Relaxed structures: AlBP2

Hydrostatic pressure was applied to AlBP2. The atoms and the lattice relaxed at each pressure.

AlBP2 (R3m), relaxed in r2SCAN-L (VASP):
{"group": "R3m", "cell": {"a": 3.525, "c": 17.792}, "sites": [["Al", "3a", 0, 0, 0.0012], ["B", "3a", 0, 0, 0.5021], ["P", "3a", 0, 0, 0.1339], ["P", "3a", 0, 0, 0.6129]]}

AlBP2 (R3m), at 1.5 GPa, relaxed in r2SCAN (VASP):
{"group": "R3m", "cell": {"a": 3.508, "c": 17.772}, "sites": [["Al", "3a", 0, 0, 0.9985], ["B", "3a", 0, 0, 0.4981], ["P", "3a", 0, 0, 0.3875], ["P", "3a", 0, 0, 0.8659]]}

AlBP2 (R3m), at 1.5 GPa, relaxed in PBEsol (Quantum ESPRESSO):
{"group": "R3m", "cell": {"a": 3.486, "c": 17.785}, "sites": [["Al", "3a", 0, 0, 0.0021], ["B", "3a", 0, 0, 0.5016], ["P", "3a", 0, 0, 0.1346], ["P", "3a", 0, 0, 0.6117]]}

AlBP2 (R3m), at 1.5 GPa, relaxed in PBEsol+D3(BJ) (GPAW):
{"group": "R3m", "cell": {"a": 3.458, "c": 17.722}, "sites": [["Al", "3a", 0, 0, 0.0026], ["B", "3a", 0, 0, 0.5013], ["P", "3a", 0, 0, 0.1348], ["P", "3a", 0, 0, 0.6113]]}

AlBP2 (R3m), at 1.5 GPa, relaxed in r2SCAN-L (VASP):
{"group": "R3m", "cell": {"a": 3.507, "c": 17.734}, "sites": [["Al", "3a", 0, 0, 0.9986], ["B", "3a", 0, 0, 0.4981], ["P", "3a", 0, 0, 0.3873], ["P", "3a", 0, 0, 0.8661]]}

AlBP2 (R3m), at 1.5 GPa, relaxed in optB88-vdW (SIESTA):
{"group": "R3m", "cell": {"a": 3.552, "c": 17.943}, "sites": [["Al", "3a", 0, 0, 0.0014], ["B", "3a", 0, 0, 0.5018], ["P", "3a", 0, 0, 0.134], ["P", "3a", 0, 0, 0.6128]]}

AlBP2 (R3m), at 3 GPa, relaxed in r2SCAN (VASP):
{"group": "R3m", "cell": {"a": 3.491, "c": 17.719}, "sites": [["Al", "3a", 0, 0, 0.0017], ["B", "3a", 0, 0, 0.5018], ["P", "3a", 0, 0, 0.1341], ["P", "3a", 0, 0, 0.6124]]}

AlBP2 (R3m), at 3 GPa, relaxed in PBEsol+D3(BJ) (GPAW):
{"group": "R3m", "cell": {"a": 3.441, "c": 17.673}, "sites": [["Al", "3a", 0, 0, 0.0028], ["B", "3a", 0, 0, 0.5012], ["P", "3a", 0, 0, 0.1348], ["P", "3a", 0, 0, 0.6112]]}

AlBP2 (R3m), at 3 GPa, relaxed in r2SCAN-L (VASP):
{"group": "R3m", "cell": {"a": 3.49, "c": 17.679}, "sites": [["Al", "3a", 0, 0, 0.0016], ["B", "3a", 0, 0, 0.5018], ["P", "3a", 0, 0, 0.134], ["P", "3a", 0, 0, 0.6126]]}

AlBP2 (R3m), at 3 GPa, relaxed in optB88-vdW (SIESTA):
{"group": "R3m", "cell": {"a": 3.533, "c": 17.882}, "sites": [["Al", "3a", 0, 0, 0.9984], ["B", "3a", 0, 0, 0.4984], ["P", "3a", 0, 0, 0.3874], ["P", "3a", 0, 0, 0.8659]]}

AlBP2 (R3m), at 4.5 GPa, relaxed in r2SCAN (VASP):
{"group": "R3m", "cell": {"a": 3.474, "c": 17.668}, "sites": [["Al", "3a", 0, 0, 0.0019], ["B", "3a", 0, 0, 0.5016], ["P", "3a", 0, 0, 0.1342], ["P", "3a", 0, 0, 0.6123]]}

AlBP2 (R3m), at 4.5 GPa, relaxed in PBEsol+D3(BJ) (GPAW):
{"group": "R3m", "cell": {"a": 3.424, "c": 17.63}, "sites": [["Al", "3a", 0, 0, 0.0031], ["B", "3a", 0, 0, 0.5011], ["P", "3a", 0, 0, 0.1349], ["P", "3a", 0, 0, 0.611]]}

AlBP2 (R3m), at 4.5 GPa, relaxed in r2SCAN-L (VASP):
{"group": "R3m", "cell": {"a": 3.473, "c": 17.627}, "sites": [["Al", "3a", 0, 0, 0.9982], ["B", "3a", 0, 0, 0.4983], ["P", "3a", 0, 0, 0.3875], ["P", "3a", 0, 0, 0.866]]}

AlBP2 (R3m), at 4.5 GPa, relaxed in optB88-vdW (SIESTA):
{"group": "R3m", "cell": {"a": 3.515, "c": 17.824}, "sites": [["Al", "3a", 0, 0, 0.9981], ["B", "3a", 0, 0, 0.4985], ["P", "3a", 0, 0, 0.3875], ["P", "3a", 0, 0, 0.8659]]}

AlBP2 (R3m), at 6 GPa, relaxed in PBEsol+D3(BJ) (GPAW):
{"group": "R3m", "cell": {"a": 3.406, "c": 17.598}, "sites": [["Al", "3a", 0, 0, 0.9966], ["B", "3a", 0, 0, 0.4991], ["P", "3a", 0, 0, 0.3892], ["P", "3a", 0, 0, 0.8651]]}

AlBP2 (R3m), at 6 GPa, relaxed in r2SCAN-L (VASP):
{"group": "R3m", "cell": {"a": 3.458, "c": 17.579}, "sites": [["Al", "3a", 0, 0, 0.002], ["B", "3a", 0, 0, 0.5015], ["P", "3a", 0, 0, 0.1341], ["P", "3a", 0, 0, 0.6123]]}

AlBP2 (R3m), at 6 GPa, relaxed in optB88-vdW (SIESTA):
{"group": "R3m", "cell": {"a": 3.498, "c": 17.769}, "sites": [["Al", "3a", 0, 0, 0.0021], ["B", "3a", 0, 0, 0.5014], ["P", "3a", 0, 0, 0.1342], ["P", "3a", 0, 0, 0.6124]]}
